Relaxed structures: HfTiO4

In HfTiO4, every Ti atom was replaced by Zr or Nb. Each began in the structure of HfTiO4, and the atoms and the lattice relaxed within its symmetry.

HfTiO4 (C2/m), relaxed in PBE (VASP):
{"group": "C2/m", "cell": {"a": 12.723, "b": 3.877, "c": 6.83, "beta": 106.86}, "sites": [["Hf", "4i", 0.1969, 0, 0.2812], ["O", "4i", 0.0552, 0, 0.3671], ["O", "4i", 0.1333, 0.5, 0.6977], ["O", "4i", 0.1336, 0, 0.9847], ["O", "4i", 0.2422, 0.5, 0.3551], ["Ti", "4i", 0.0961, 0, 0.7067]]}

HfZrO4 (C2/m), relaxed in r2SCAN (VASP):
{"group": "C2/m", "cell": {"a": 13.191, "b": 3.965, "c": 7.012, "beta": 107.21}, "sites": [["Hf", "4i", 0.1939, 0, 0.2926], ["O", "4i", 0.0597, 0, 0.3777], ["O", "4i", 0.1302, 0, 0.0087], ["O", "4i", 0.1457, 0.5, 0.7104], ["O", "4i", 0.2379, 0.5, 0.356], ["Zr", "4i", 0.1007, 0, 0.7156]]}

HfZrO4 (C2/m), relaxed in PBE (VASP):
{"group": "C2/m", "cell": {"a": 13.271, "b": 3.99, "c": 7.058, "beta": 107.22}, "sites": [["Hf", "4i", 0.1937, 0, 0.2916], ["O", "4i", 0.0593, 0, 0.3767], ["O", "4i", 0.1301, 0, 0.0076], ["O", "4i", 0.1455, 0.5, 0.7108], ["O", "4i", 0.2377, 0.5, 0.3551], ["Zr", "4i", 0.1006, 0, 0.7154]]}

HfNbO4 (C2/m), relaxed in r2SCAN (VASP):
{"group": "C2/m", "cell": {"a": 13.356, "b": 3.87, "c": 6.839, "beta": 110.88}, "sites": [["Hf", "4i", 0.1933, 0, 0.272], ["Nb", "4i", 0.0928, 0, 0.6678], ["O", "4i", 0.0571, 0, 0.3345], ["O", "4i", 0.1298, 0.5, 0.667], ["O", "4i", 0.1415, 0, 0.9762], ["O", "4i", 0.2398, 0.5, 0.3511]]}

HfNbO4 (C2/m), relaxed in PBE (VASP):
{"group": "C2/m", "cell": {"a": 13.447, "b": 3.891, "c": 6.883, "beta": 110.69}, "sites": [["Hf", "4i", 0.1929, 0, 0.2716], ["Nb", "4i", 0.0927, 0, 0.6688], ["O", "4i", 0.0568, 0, 0.3356], ["O", "4i", 0.1298, 0.5, 0.6687], ["O", "4i", 0.1405, 0, 0.9761], ["O", "4i", 0.2395, 0.5, 0.3499]]}

HfZrO4 (C2/m), held on the lattice of HfTiO4, relaxed in r2SCAN (VASP):
{"group": "C2/m", "cell": {"a": 12.627, "b": 3.851, "c": 6.762, "beta": 106.69}, "sites": [["Hf", "4i", 0.193, 0, 0.2902], ["O", "4i", 0.062, 0, 0.3894], ["O", "4i", 0.1098, 0, 0.0121], ["O", "4i", 0.1479, 0.5, 0.7366], ["O", "4i", 0.2371, 0.5, 0.3546], ["Zr", "4i", 0.0997, 0, 0.7221]]}

HfZrO4 (C2/m), held on the lattice of HfTiO4, relaxed in PBE (VASP):
{"group": "C2/m", "cell": {"a": 12.723, "b": 3.877, "c": 6.83, "beta": 106.86}, "sites": [["Hf", "4i", 0.1925, 0, 0.2893], ["O", "4i", 0.0614, 0, 0.388], ["O", "4i", 0.1115, 0, 0.0099], ["O", "4i", 0.1475, 0.5, 0.7335], ["O", "4i", 0.2367, 0.5, 0.3542], ["Zr", "4i", 0.1001, 0, 0.7206]]}
